Relaxed structures: AgZn4

Films of AgZn4 were cut with (001) or (101) faces. Each has the bulk's composition, and bare surfaces. Indices refer to the conventional cell of the ordered crystal (I4/mmm). On the cubic axes of the simpler crystal in which Zn and Ag aren't told apart, (001) is of the type {100} and (101) is of the type {551}. The in-plane lattice was held at the bulk's, and all atoms relaxed.

The (001) surface of AgZn4 (I4/mmm), 9.6 Å film, relaxed in r2SCAN:
5
Lattice="2.7616 0 0 0 2.7616 0 0 0 20.7607" pbc="T T F"
Zn 1.381 1.381 6.584
Zn 0 0 8.378
Ag 1.381 1.381 10.38
Zn 0 0 12.383
Zn 1.381 1.381 14.177

The (001) surface of AgZn4 (I4/mmm), 9.6 Å film, relaxed in PBEsol:
5
Lattice="2.7489 0 0 0 2.7489 0 0 0 20.7607" pbc="T T F"
Zn 1.374 1.374 6.576
Zn 0 0 8.399
Ag 1.374 1.374 10.38
Zn 0 0 12.362
Zn 1.374 1.374 14.184

The (101) surface of AgZn4 (I4/mmm), 8.2 Å film, relaxed in r2SCAN:
15
Lattice="9.8881 0.0045 0 -0.3869 2.7344 0 0 0 20.5906" pbc="T T F"
Zn 0.608 1.481 6.15
Zn 2.809 0.397 7.025
Ag 8.448 2.59 7.441
Zn 4.572 2.042 7.894
Zn 6.775 0.959 8.837
Zn 0.914 1.524 8.865
Zn 3.028 0.428 9.922
Ag 8.725 2.629 10.295
Zn 4.921 2.091 10.668
Zn 7.035 0.995 11.726
Zn 1.173 1.561 11.754
Zn 3.376 0.478 12.696
Ag 9.001 2.668 13.15
Zn 5.14 2.122 13.566
Zn 7.341 1.039 14.44

The (101) surface of AgZn4 (I4/mmm), 8.2 Å film, relaxed in PBEsol:
15
Lattice="9.8111 0 0 -0.3851 2.7218 0 0 0 20.5906" pbc="T T F"
Zn 0.604 1.474 6.161
Zn 2.798 0.396 7.043
Ag 8.39 2.575 7.457
Zn 4.547 2.031 7.943
Zn 6.751 0.955 8.864
Zn 0.881 1.513 8.856
Zn 3.001 0.425 9.9
Ag 8.656 2.613 10.295
Zn 4.884 2.079 10.691
Zn 7.004 0.991 11.734
Zn 1.134 1.549 11.727
Zn 3.339 0.472 12.647
Ag 8.921 2.65 13.133
Zn 5.087 2.108 13.547
Zn 7.281 1.03 14.429
